Relaxed structures: BaCaN4

In BaCaN4, a fraction x of the Ca atoms was replaced by Mg. Every composition used one cell of 12 atoms with 2 of these sites, and the atoms and the lattice relaxed.

Ba2CaMgN8 (C2), relaxed in r2SCAN (VASP):
{"group": "C2", "cell": {"a": 13.728, "b": 4.428, "c": 6.579, "beta": 107.69}, "sites": [["Ba", "4c", 0.2449, 0.7878, 0.7515], ["Ca", "2a", 0, 0.8205, 0], ["Mg", "2b", 0, 0.1533, 0.5], ["N", "4c", 0.0745, 0.4266, 0.8535], ["N", "4c", 0.0948, 0.9457, 0.3641], ["N", "4c", 0.1202, 0.2067, 0.8125], ["N", "4c", 0.1512, 0.7509, 0.3216]]}

Ba2CaMgN8 (C2), relaxed in PBEsol (VASP):
{"group": "C2", "cell": {"a": 13.604, "b": 4.362, "c": 6.573, "beta": 107.93}, "sites": [["Ba", "4c", 0.2441, 0.2854, 0.2518], ["Ca", "2b", 0, 0.3239, 0.5], ["Mg", "2a", 0, 0.6489, 0], ["N", "4c", 0.0768, 0.9322, 0.3638], ["N", "4c", 0.0958, 0.445, 0.8628], ["N", "4c", 0.1206, 0.7104, 0.3144], ["N", "4c", 0.1523, 0.2453, 0.8219]]}

BaMgN4 (C2), relaxed in r2SCAN (VASP):
{"group": "C2", "cell": {"a": 6.246, "b": 4.728, "c": 6.284, "beta": 98.1}, "sites": [["Ba", "2a", 0, 0.0544, 0], ["Mg", "2b", 0, 0.4188, 0.5], ["N", "4c", 0.1513, 0.5028, 0.2252], ["N", "4c", 0.2378, 0.6879, 0.35]]}

BaMgN4 (C2), relaxed in PBEsol (VASP):
{"group": "C2", "cell": {"a": 6.251, "b": 4.649, "c": 6.252, "beta": 97.96}, "sites": [["Ba", "2a", 0, 0.0525, 0], ["Mg", "2b", 0, 0.4185, 0.5], ["N", "4c", 0.1529, 0.4999, 0.2227], ["N", "4c", 0.2382, 0.692, 0.345]]}
